Relaxed structures: B2AsSb

Biaxial strain was applied to B2AsSb in the (001) plane. Positive strain is tensile. The atoms and the rest of the lattice relaxed, so that the only stress is the imposed one.

B2AsSb (P-4m2), relaxed in PBE+D4 (VASP):
{"group": "P-4m2", "cell": {"a": 3.53, "c": 5.016}, "sites": [["As", "1c", 0.5, 0.5, 0.5], ["B", "2g", 0, 0.5, 0.729], ["Sb", "1a", 0, 0, 0]]}

B2AsSb (P-4m2), relaxed in LAK (VASP):
{"group": "P-4m2", "cell": {"a": 3.587, "c": 5.097}, "sites": [["As", "1c", 0.5, 0.5, 0.5], ["B", "2g", 0, 0.5, 0.73], ["Sb", "1a", 0, 0, 0]]}

B2AsSb (P-4m2), relaxed in PBE (CP2K):
{"group": "P-4m2", "cell": {"a": 3.576, "c": 5.073}, "sites": [["As", "1c", 0.5, 0.5, 0.5], ["B", "2g", 0, 0.5, 0.7301], ["Sb", "1a", 0, 0, 0]]}

B2AsSb (P-4m2), +1.2% biaxial strain in the (001) plane, relaxed in PBEsol (Quantum ESPRESSO):
{"group": "P-4m2", "cell": {"a": 3.574, "c": 4.982}, "sites": [["As", "1c", 0.5, 0.5, 0.5], ["B", "2g", 0, 0.5, 0.7298], ["Sb", "1a", 0, 0, 0]]}

B2AsSb (P-4m2), +1.2% biaxial strain in the (001) plane, relaxed in PBE+D4 (VASP):
{"group": "P-4m2", "cell": {"a": 3.572, "c": 4.981}, "sites": [["As", "1c", 0.5, 0.5, 0.5], ["B", "2g", 0, 0.5, 0.7295], ["Sb", "1a", 0, 0, 0]]}

B2AsSb (P-4m2), +2.4% biaxial strain in the (001) plane, relaxed in PBEsol (Quantum ESPRESSO):
{"group": "P-4m2", "cell": {"a": 3.616, "c": 4.947}, "sites": [["As", "1c", 0.5, 0.5, 0.5], ["B", "2g", 0, 0.5, 0.7303], ["Sb", "1a", 0, 0, 0]]}

B2AsSb (P-4m2), +2.4% biaxial strain in the (001) plane, relaxed in PBE+D4 (VASP):
{"group": "P-4m2", "cell": {"a": 3.614, "c": 4.947}, "sites": [["As", "1c", 0.5, 0.5, 0.5], ["B", "2g", 0, 0.5, 0.73], ["Sb", "1a", 0, 0, 0]]}

B2AsSb (P-4m2), +2.4% biaxial strain in the (001) plane, relaxed in LAK (VASP):
{"group": "P-4m2", "cell": {"a": 3.673, "c": 5.041}, "sites": [["As", "1c", 0.5, 0.5, 0.5], ["B", "2g", 0, 0.5, 0.7313], ["Sb", "1a", 0, 0, 0]]}

B2AsSb (P-4m2), +2.4% biaxial strain in the (001) plane, relaxed in PBE (CP2K):
{"group": "P-4m2", "cell": {"a": 3.661, "c": 5.011}, "sites": [["As", "1c", 0.5, 0.5, 0.5], ["B", "2g", 0, 0.5, 0.7311], ["Sb", "1a", 0, 0, 0]]}

B2AsSb (P-4m2), +3.6% biaxial strain in the (001) plane, relaxed in PBEsol (Quantum ESPRESSO):
{"group": "P-4m2", "cell": {"a": 3.658, "c": 4.911}, "sites": [["As", "1c", 0.5, 0.5, 0.5], ["B", "2g", 0, 0.5, 0.7308], ["Sb", "1a", 0, 0, 0]]}

B2AsSb (P-4m2), +3.6% biaxial strain in the (001) plane, relaxed in PBE+D4 (VASP):
{"group": "P-4m2", "cell": {"a": 3.657, "c": 4.912}, "sites": [["As", "1c", 0.5, 0.5, 0.5], ["B", "2g", 0, 0.5, 0.7306], ["Sb", "1a", 0, 0, 0]]}

B2AsSb (P-4m2), +3.6% biaxial strain in the (001) plane, other dimensions held, relaxed in PBEsol (Quantum ESPRESSO):
{"group": "P-4m2", "cell": {"a": 3.658, "c": 5.017}, "sites": [["As", "1c", 0.5, 0.5, 0.5], ["B", "2g", 0, 0.5, 0.7312], ["Sb", "1a", 0, 0, 0]]}

B2AsSb (P-4m2), +3.6% biaxial strain in the (001) plane, other dimensions held, relaxed in PBE+D4 (VASP):
{"group": "P-4m2", "cell": {"a": 3.657, "c": 5.016}, "sites": [["As", "1c", 0.5, 0.5, 0.5], ["B", "2g", 0, 0.5, 0.7309], ["Sb", "1a", 0, 0, 0]]}
